Relaxed structures: PtAu3

Films of PtAu3 with (110) faces were cut to different thicknesses. Each has the bulk's composition, and bare surfaces. Indices refer to the conventional cell of the ordered crystal (Pmmm). On the cubic axes of the simpler crystal in which Pt and Au aren't told apart, (110) is of the type {111}. The in-plane lattice was held at the bulk's, and all atoms relaxed.

PtAu3 (Pmmm), relaxed in r2SCAN+SOC:
{"group": "Pmmm", "cell": {"a": 2.893, "b": 3.98, "c": 5.832}, "sites": [["Au", "1c", 0, 0, 0.5], ["Au", "2t", 0.5, 0.5, 0.2451], ["Pt", "1a", 0, 0, 0]]}

The (110) surface of PtAu3 (Pmmm), 4.6 Å film, relaxed in r2SCAN:
8
Lattice="5.8457 0 0 0 4.9301 0 0 0 15.325" pbc="T T F"
Au 1.446 0.705 6.415
Au 4.4 0.705 6.415
Au 2.923 3.184 6.401
Pt 0 3.167 6.59
Pt 0 1.596 8.735
Au 2.923 1.58 8.924
Au 1.446 4.059 8.91
Au 4.4 4.059 8.91

The (110) surface of PtAu3 (Pmmm), 4.6 Å film, relaxed in PBEsol:
8
Lattice="5.7894 0 0 0 4.8923 0 0 0 15.325" pbc="T T F"
Au 1.434 0.708 6.436
Au 4.356 0.708 6.436
Au 2.895 3.165 6.435
Pt 0 3.155 6.594
Pt 0 1.573 8.731
Au 2.895 1.562 8.89
Au 1.434 4.019 8.889
Au 4.356 4.019 8.889

The (110) surface of PtAu3 (Pmmm), 4.6 Å film, relaxed in r2SCAN+SOC:
8
Lattice="5.8327 0 0 0 4.9198 0 0 0 15.325" pbc="T T F"
Au 1.446 0.72 6.426
Au 4.387 0.72 6.426
Au 2.916 3.192 6.411
Pt 0 3.18 6.592
Pt 0 1.573 8.733
Au 2.916 1.562 8.914
Au 1.446 4.033 8.899
Au 4.387 4.033 8.899

The (110) surface of PtAu3 (Pmmm), 7.0 Å film, relaxed in r2SCAN:
12
Lattice="5.8457 0 0 0 4.9301 0 0 0 17.65" pbc="T T F"
Au 1.434 0.668 6.424
Au 4.412 0.668 6.424
Au 2.923 3.153 6.397
Pt 0 3.079 6.567
Pt 0 1.532 8.825
Au 2.923 1.532 8.825
Au 1.453 3.998 8.825
Au 4.392 3.998 8.825
Pt 0 4.916 11.083
Au 1.434 2.397 11.226
Au 4.412 2.397 11.226
Au 2.923 4.842 11.253

The (110) surface of PtAu3 (Pmmm), 7.0 Å film, relaxed in PBEsol:
12
Lattice="5.7894 0 0 0 4.8923 0 0 0 17.65" pbc="T T F"
Au 2.895 3.143 6.426
Au 1.423 0.682 6.455
Au 4.366 0.682 6.455
Pt 0 3.085 6.581
Pt 0 1.521 8.825
Au 2.895 1.521 8.825
Au 1.442 3.967 8.825
Au 4.348 3.967 8.825
Pt 0 4.848 11.069
Au 1.423 2.36 11.195
Au 4.366 2.36 11.195
Au 2.895 4.791 11.224

The (110) surface of PtAu3 (Pmmm), 7.0 Å film, relaxed in r2SCAN+SOC:
12
Lattice="5.8327 0 0 0 4.9198 0 0 0 17.65" pbc="T T F"
Au 1.431 0.683 6.437
Au 4.402 0.683 6.437
Au 2.916 3.162 6.408
Pt 0 3.098 6.571
Pt 0 1.529 8.825
Au 2.916 1.529 8.825
Au 1.452 3.989 8.825
Au 4.381 3.989 8.825
Pt 0 4.88 11.079
Au 1.431 2.375 11.213
Au 4.402 2.375 11.213
Au 2.916 4.817 11.242

The (110) surface of PtAu3 (Pmmm), 9.3 Å film, relaxed in r2SCAN:
16
Lattice="5.8457 0 0 0 4.9301 0 0 0 19.975" pbc="T T F"
Au 1.433 0.644 6.415
Au 4.412 0.644 6.415
Au 2.923 3.121 6.379
Pt 0 3.054 6.558
Pt 0 1.479 8.837
Au 2.923 1.504 8.805
Au 1.445 3.966 8.812
Au 4.4 3.966 8.812
Pt 0 4.817 11.138
Au 1.445 2.33 11.163
Au 4.4 2.33 11.163
Au 2.923 4.792 11.17
Pt 0 3.242 13.417
Au 1.433 0.722 13.56
Au 4.412 0.722 13.56
Au 2.923 3.175 13.596

The (110) surface of PtAu3 (Pmmm), 9.3 Å film, relaxed in PBEsol:
16
Lattice="5.7894 0 0 0 4.8923 0 0 0 19.975" pbc="T T F"
Au 2.895 3.122 6.422
Au 1.422 0.665 6.456
Au 4.368 0.665 6.456
Pt 0 3.067 6.586
Pt 0 1.479 8.843
Au 2.895 1.5 8.812
Au 1.434 3.945 8.826
Au 4.355 3.945 8.826
Au 1.434 2.303 11.149
Au 4.355 2.303 11.149
Pt 0 4.769 11.132
Au 2.895 4.748 11.163
Pt 0 3.181 13.389
Au 1.422 0.691 13.519
Au 4.368 0.691 13.519
Au 2.895 3.126 13.553

The (110) surface of PtAu3 (Pmmm), 9.3 Å film, relaxed in r2SCAN+SOC:
16
Lattice="5.8327 0 0 0 4.9198 0 0 0 19.975" pbc="T T F"
Au 1.43 0.666 6.429
Au 4.403 0.666 6.429
Au 2.916 3.138 6.395
Pt 0 3.08 6.566
Pt 0 1.486 8.837
Au 2.916 1.51 8.807
Au 1.443 3.967 8.817
Au 4.39 3.967 8.817
Pt 0 4.797 11.138
Au 1.443 2.317 11.158
Au 4.39 2.317 11.158
Au 2.916 4.774 11.168
Pt 0 3.203 13.409
Au 1.43 0.697 13.546
Au 4.403 0.697 13.546
Au 2.916 3.145 13.58

The (110) surface of PtAu3 (Pmmm), 11.6 Å film, relaxed in r2SCAN:
20
Lattice="5.8457 0 0 0 4.9301 0 0 0 22.2999" pbc="T T F"
Au 1.432 0.704 6.406
Au 4.414 0.704 6.406
Au 2.923 3.183 6.368
Pt 0 3.129 6.543
Pt 0 1.509 8.823
Au 2.923 1.534 8.795
Au 1.444 3.997 8.807
Au 4.402 3.997 8.807
Au 1.433 2.299 11.15
Au 4.413 2.299 11.15
Pt 0 4.764 11.15
Au 2.923 4.764 11.15
Au 1.444 0.601 13.493
Au 4.402 0.601 13.493
Pt 0 3.089 13.477
Au 2.923 3.064 13.505
Pt 0 1.469 15.757
Au 2.923 1.414 15.932
Au 1.432 3.893 15.894
Au 4.414 3.893 15.894

The (110) surface of PtAu3 (Pmmm), 11.6 Å film, relaxed in PBEsol:
20
Lattice="5.7894 0 0 0 4.8923 0 0 0 22.2999" pbc="T T F"
Au 2.895 3.157 6.419
Au 1.421 0.697 6.455
Au 4.369 0.697 6.455
Pt 0 3.109 6.578
Pt 0 1.495 8.841
Au 2.895 1.516 8.812
Au 1.432 3.96 8.827
Au 4.357 3.96 8.827
Au 1.423 2.281 11.15
Au 4.366 2.281 11.15
Pt 0 4.727 11.15
Au 2.895 4.727 11.15
Au 1.432 0.602 13.472
Au 4.357 0.602 13.472
Au 2.895 3.046 13.488
Pt 0 3.067 13.459
Pt 0 1.453 15.722
Au 1.421 3.865 15.845
Au 4.369 3.865 15.845
Au 2.895 1.405 15.881

The (110) surface of PtAu3 (Pmmm), 11.6 Å film, relaxed in r2SCAN+SOC:
20
Lattice="5.8327 0 0 0 4.9198 0 0 0 22.2999" pbc="T T F"
Au 1.43 0.703 6.422
Au 4.403 0.703 6.422
Au 2.916 3.177 6.384
Pt 0 3.126 6.554
Pt 0 1.506 8.828
Au 2.916 1.529 8.799
Au 1.442 3.986 8.812
Au 4.39 3.986 8.812
Au 1.43 2.294 11.15
Au 4.402 2.294 11.15
Pt 0 4.754 11.15
Au 2.916 4.754 11.15
Au 1.442 0.602 13.488
Au 4.39 0.602 13.488
Pt 0 3.082 13.472
Au 2.916 3.059 13.501
Pt 0 1.462 15.746
Au 2.916 1.41 15.916
Au 1.43 3.885 15.878
Au 4.403 3.885 15.878
